Relaxed structures: ZnS

The amount of Au in ZnS was varied, by putting it in place of one Zn atom (site 1 of 2) in cells of 32 and 8 atoms. In each cell the atoms and the lattice relaxed.

Au substituting for Zn (site 1 of 2) in ZnS (P63mc), 6.25% Au, relaxed in PBEsol (VASP):
{"group": "P3m1", "cell": {"a": 7.571, "c": 12.489}, "sites": [["Au", "1a", 0, 0, 0.7512], ["S", "1a", 0, 0, 0.9463], ["S", "1b", "1/3", "2/3", 0.4341], ["S", "1c", "2/3", "1/3", 0.1863], ["S", "1c", "2/3", "1/3", 0.6877], ["S", "3d", 0.0009, 0.5005, 0.9374], ["S", "3d", 0.1669, 0.3338, 0.1884], ["S", "3d", 0.1724, 0.3447, 0.6827], ["S", "3d", 0.3339, 0.1669, 0.4373], ["Zn", "1b", "1/3", "2/3", 0.2493], ["Zn", "1c", "2/3", "1/3", 0.5011], ["Zn", "1c", "2/3", "1/3", 0.9998], ["Zn", "3d", 0.0002, 0.5001, 0.7513], ["Zn", "3d", 0.1669, 0.3337, 0.0026], ["Zn", "3d", 0.1677, 0.3354, 0.4979], ["Zn", "3d", 0.334, 0.167, 0.2504]]}

Au substituting for Zn (site 1 of 2) in ZnS (P63mc), 25% Au, relaxed in PBEsol (VASP):
8
Lattice="3.8177 0 0 -1.9089 3.3062 0 0 0 12.5692" pbc="T T T"
Zn 0 0 0.053
S 0 0 2.397
Zn 0 2.204 3.14
S 0 2.204 5.483
Zn 0 0 6.223
S 0 0 8.547
Au 1.909 1.102 9.406
S 1.909 1.102 11.884
